Computed properties of CdCoO2 (Cmmm)

CdCoO2 was derived from CdMnO2 (P4/mmm) by replacing Mn by Co.

Method
PBE: plane-wave DFT (Quantum ESPRESSO), gave the structure
MACE-MPA-0: machine-learned potential, relaxed for itself
r2SCAN: meta-GGA DFT (VASP), at the PBE geometry

Computing times, on virtual CPUs of a shared server
Method | k-points | One run
PBE (Quantum ESPRESSO) | 12×7×7 | 3.2 min on 8 CPUs
r2SCAN (VASP) | 12×7×7 | not given
MACE-MPA-0 | n/a | under 1 s on 1 CPU
One run is the wall time to compute the 8-atom cell from scratch, at fixed geometry with those k-points, plus any analysis of its bands, orbitals and charges, which differs between methods.

A machine-learned potential finds that this structure, once disturbed, distorts and gains at least 12 meV per atom. The relaxed crystal lies within 0.1 Å of the higher symmetry P4/mmm. In a test of crystals so near a higher symmetry, about one in twenty had stopped over 1 meV per atom short of its minimum. The density of states is a broadened average over interpolated bands, and can be 20% or more from the value at the Fermi level itself. The orbitals' densities at the program's own Fermi level add up to more than the PBE density of states. Two such values in three are over 10% too low, and some by half. PBE often misses the gap of magnetic compounds like this one. Bulk CdCoO2 was computed with one antiparallel order, which can lower its symmetry. At its relaxed geometry under PBE, the parallel order ends about 85 meV per magnetic atom higher, and no other order was tried.

Structure
The crystal is orthorhombic (Cmmm). Its primitive cell in fractional coordinates:
a, b, c = 3.144, 5.651, 5.651 Å; α, β, γ = 109.94°, 90°, 90°
O 0.5 0.7507 0.7507
O 0 0.7492 0.2508
O 0.5 0.2493 0.2493
O 0 0.2508 0.7492
Co 0 0 0
Co 0 0.5 0.5
Cd 0.5 0.5 0
Cd 0.5 0 0.5

Stability
At 0 K, MACE-MPA-0 finds it unstable, with imaginary vibration at the zone centre (down to 63i cm⁻¹).

Properties
Property | Method and value
Formation energy (eV/atom) | PBE gives −0.593
Volume per atom (Å³) | PBE gives 11.80, MACE-MPA-0 gives 12.18
Bulk modulus (GPa) | MACE-MPA-0 gives 133
Density of states within 0.4 eV of E_F (states/eV per atom) | PBE gives 0.83, r2SCAN gives 0.62

It has no band gap in PBE, and the states at the Fermi level are mainly Co d.